CrGe2Se3 (Immm)

This crystal was built from SnGe2Te3 (Immm; itself made from GeTe by substitution) by replacing Sn by Pb, then replacing Te by Se, then replacing Pb by Cr.

Method
The geometry is from PBEsol (GPAW, 550 eV cutoff) under symmetry constraints. Values from the machine-learned potential SevenNet-l3i5 follow a separate relaxation.

Computing times, on virtual CPUs of a shared Intel Xeon server
Method | k-points | One run
PBEsol (GPAW) | 10×10×10 | 4.7 min on 8 CPUs
r2SCAN (VASP) | 10×10×10 | not given
HSE06 (VASP) | 5×5×5 | not given
SevenNet-l3i5 | n/a | under 1 s on 1 CPU
One run is the wall time to compute the 6-atom cell from scratch, at fixed geometry with those k-points, plus any analysis of its bands, orbitals and charges, which differs between methods.

A machine-learned potential finds that this structure, once disturbed, distorts and gains at least 7 meV per atom. The density of states is a broadened average over interpolated bands, and can be 20% or more from the value at the Fermi level itself. The spins were started parallel, and another order may lie lower.

Structure
The crystal is orthorhombic (Immm). Its primitive cell in POSCAR format:
CrGe2Se3
1.0
-3.8494 0 0
0 5.4559 0
1.9247 -2.7279 -5.7675
Ge Cr Se
2 1 3
Direct
0.3326 0.3326 0.6652
0.6674 0.6674 0.3348
0 0 0
0 0.5 0
0.3462 0.8462 0.6924
0.6538 0.1538 0.3076

Stability
At 0 K, SevenNet-l3i5 finds it unstable, with imaginary vibration at the zone centre (down to 74i cm⁻¹).

Properties
Property | PBEsol | SevenNet-l3i5
Formation energy (eV/atom) | −0.214 | −0.209
Spin moment per atom (μB) | 0.67 | n/a
Volume per atom (Å³) | 20.19 | 21.25
Density of states at E_F (states/eV per atom) | 0.27 | n/a

It has no band gap in PBEsol.